Relaxed structures: In3AlAs3Bi

In In3AlAs3Bi, one Bi atom in 4 was replaced by Si or Se. All runs used one cell of 32 atoms, in which the atoms and the lattice relaxed.

In3AlAs3Bi (Amm2), relaxed in r2SCAN (our DFT code):
{"group": "Amm2", "cell": {"a": 4.344, "b": 8.732, "c": 12.347}, "sites": [["Al", "2b", 0.5, 0, 0.8764], ["As", "2a", 0, 0, 0.9907], ["As", "4e", 0.5, 0.2374, 0.7551], ["Bi", "2a", 0, 0, 0.501], ["In", "2b", 0.5, 0, 0.36], ["In", "4d", 0, 0.2368, 0.1309]]}

In3AlAs3Bi (Amm2), relaxed in r2SCAN+D3(BJ) (our DFT code):
{"group": "Amm2", "cell": {"a": 4.321, "b": 8.689, "c": 12.283}, "sites": [["Al", "2b", 0.5, 0, 0.8766], ["As", "2a", 0, 0, 0.9906], ["As", "4e", 0.5, 0.237, 0.7551], ["Bi", "2a", 0, 0, 0.501], ["In", "2b", 0.5, 0, 0.3597], ["In", "4d", 0, 0.2365, 0.1309]]}

In3AlAs3Bi (Amm2), relaxed in LDA (CP2K):
{"group": "Amm2", "cell": {"a": 4.298, "b": 8.638, "c": 12.189}, "sites": [["Al", "2b", 0.5, 0, 0.8766], ["As", "2a", 0, 0, 0.9906], ["As", "4e", 0.5, 0.2377, 0.7549], ["Bi", "2a", 0, 0, 0.5012], ["In", "2b", 0.5, 0, 0.3605], ["In", "4d", 0, 0.2367, 0.1306]]}

Si substituting for Bi in In3AlAs3Bi (Amm2), 1 in 4, relaxed in r2SCAN (our DFT code):
{"group": "Imm2", "cell": {"a": 8.694, "b": 16.992, "c": 12.372}, "sites": [["Al", "4d", 0, 0.1255, 0.8764], ["Al", "4d", 0, 0.3767, 0.877], ["As", "2a", 0, 0, 0.9914], ["As", "2b", 0, 0.5, 0.9928], ["As", "4d", 0, 0.2504, 0.9914], ["As", "8e", 0.2337, 0.123, 0.7518], ["As", "8e", 0.2416, 0.3754, 0.7604], ["Bi", "2b", 0, 0.5, 0.5039], ["Bi", "4d", 0, 0.2525, 0.5001], ["In", "4c", 0.2341, 0, 0.133], ["In", "4c", 0.2435, 0, 0.6167], ["In", "4d", 0, 0.1137, 0.372], ["In", "4d", 0, 0.3773, 0.3497], ["In", "8e", 0.2361, 0.2486, 0.1316], ["Si", "2a", 0, 0, 0.5044]]}

Si substituting for Bi in In3AlAs3Bi (Amm2), 1 in 4, relaxed in PBEsol (our DFT code):
{"group": "Imm2", "cell": {"a": 8.67, "b": 16.917, "c": 12.329}, "sites": [["Al", "4d", 0, 0.1256, 0.8768], ["Al", "4d", 0, 0.3767, 0.877], ["As", "2a", 0, 0, 0.9919], ["As", "2b", 0, 0.5, 0.9934], ["As", "4d", 0, 0.2506, 0.9919], ["As", "8e", 0.2333, 0.1228, 0.7514], ["As", "8e", 0.242, 0.3752, 0.7606], ["Bi", "2b", 0, 0.5, 0.5044], ["Bi", "4d", 0, 0.2532, 0.4999], ["In", "4c", 0.2336, 0, 0.1334], ["In", "4c", 0.2438, 0, 0.6163], ["In", "4d", 0, 0.1138, 0.3721], ["In", "4d", 0, 0.3779, 0.3486], ["In", "8e", 0.2361, 0.2486, 0.1315], ["Si", "2a", 0, 0, 0.5046]]}

Si substituting for Bi in In3AlAs3Bi (Amm2), 1 in 4, relaxed in LDA (CP2K):
{"group": "Imm2", "cell": {"a": 8.603, "b": 16.826, "c": 12.214}, "sites": [["Al", "4d", 0, 0.1256, 0.1233], ["Al", "4d", 0, 0.3767, 0.1231], ["As", "2a", 0, 0, 0.0085], ["As", "2b", 0, 0.5, 0.0068], ["As", "4d", 0, 0.2505, 0.0085], ["As", "8e", 0.234, 0.1229, 0.2482], ["As", "8e", 0.2418, 0.3753, 0.2399], ["Bi", "2b", 0, 0.5, 0.4967], ["Bi", "4d", 0, 0.2514, 0.4999], ["In", "4c", 0.2348, 0, 0.8676], ["In", "4c", 0.2443, 0, 0.3831], ["In", "4d", 0, 0.1133, 0.6283], ["In", "4d", 0, 0.3767, 0.649], ["In", "8e", 0.2364, 0.2487, 0.8688], ["Si", "2a", 0, 0, 0.4948]]}

Se substituting for Bi in In3AlAs3Bi (Amm2), 1 in 4, relaxed in r2SCAN (our DFT code):
{"group": "Imm2", "cell": {"a": 8.696, "b": 17.312, "c": 12.304}, "sites": [["Al", "4d", 0, 0.1245, 0.8754], ["Al", "4d", 0, 0.3746, 0.8763], ["As", "2a", 0, 0, 0.9886], ["As", "2b", 0, 0.5, 0.987], ["As", "4d", 0, 0.2492, 0.9886], ["As", "8e", 0.2327, 0.1249, 0.7502], ["As", "8e", 0.2411, 0.3775, 0.7601], ["Bi", "2b", 0, 0.5, 0.5003], ["Bi", "4d", 0, 0.2542, 0.5037], ["In", "4c", 0.2343, 0, 0.1305], ["In", "4c", 0.2403, 0.5, 0.1265], ["In", "4d", 0, 0.1234, 0.3712], ["In", "4d", 0, 0.3766, 0.353], ["In", "8e", 0.232, 0.2469, 0.1325], ["Se", "2a", 0, 0, 0.5023]]}

Se substituting for Bi in In3AlAs3Bi (Amm2), 1 in 4, relaxed in PBEsol (our DFT code):
{"group": "Imm2", "cell": {"a": 8.679, "b": 17.235, "c": 12.241}, "sites": [["Al", "4d", 0, 0.1244, 0.8756], ["Al", "4d", 0, 0.3744, 0.8765], ["As", "2a", 0, 0, 0.9891], ["As", "2b", 0, 0.5, 0.9873], ["As", "4d", 0, 0.249, 0.9891], ["As", "8e", 0.2322, 0.125, 0.7495], ["As", "8e", 0.2415, 0.3775, 0.7606], ["Bi", "2b", 0, 0.5, 0.5006], ["Bi", "4d", 0, 0.2557, 0.5039], ["In", "4c", 0.234, 0, 0.1307], ["In", "4c", 0.2407, 0.5, 0.1257], ["In", "4d", 0, 0.1238, 0.3724], ["In", "4d", 0, 0.3773, 0.351], ["In", "8e", 0.2318, 0.2465, 0.1325], ["Se", "2a", 0, 0, 0.5025]]}

Se substituting for Bi in In3AlAs3Bi (Amm2), 1 in 4, relaxed in r2SCAN+D3(BJ) (our DFT code):
{"group": "Imm2", "cell": {"a": 8.653, "b": 17.22, "c": 12.239}, "sites": [["Al", "4d", 0, 0.1245, 0.8754], ["Al", "4d", 0, 0.3745, 0.8762], ["As", "2a", 0, 0, 0.9883], ["As", "2b", 0, 0.5, 0.9867], ["As", "4d", 0, 0.2492, 0.9883], ["As", "8e", 0.2322, 0.1249, 0.75], ["As", "8e", 0.2411, 0.3775, 0.7604], ["Bi", "2b", 0, 0.5, 0.5004], ["Bi", "4d", 0, 0.2546, 0.504], ["In", "4c", 0.2339, 0, 0.1305], ["In", "4c", 0.24, 0.5, 0.1262], ["In", "4d", 0, 0.1235, 0.3717], ["In", "4d", 0, 0.3767, 0.3524], ["In", "8e", 0.2314, 0.2468, 0.1327], ["Se", "2a", 0, 0, 0.5026]]}

Se substituting for Bi in In3AlAs3Bi (Amm2), 1 in 4, relaxed in LDA (CP2K):
{"group": "Imm2", "cell": {"a": 8.615, "b": 17.109, "c": 12.14}, "sites": [["Al", "4d", 0, 0.1245, 0.8758], ["Al", "4d", 0, 0.3744, 0.8766], ["As", "2a", 0, 0, 0.9891], ["As", "2b", 0, 0.5, 0.9872], ["As", "4d", 0, 0.2491, 0.9892], ["As", "8e", 0.2325, 0.1251, 0.7502], ["As", "8e", 0.2409, 0.3775, 0.7601], ["Bi", "2b", 0, 0.5, 0.5002], ["Bi", "4d", 0, 0.2545, 0.5037], ["In", "4c", 0.2349, 0, 0.1301], ["In", "4c", 0.2407, 0.5, 0.126], ["In", "4d", 0, 0.1234, 0.3715], ["In", "4d", 0, 0.3767, 0.3526], ["In", "8e", 0.2325, 0.2467, 0.1322], ["Se", "2a", 0, 0, 0.5027]]}
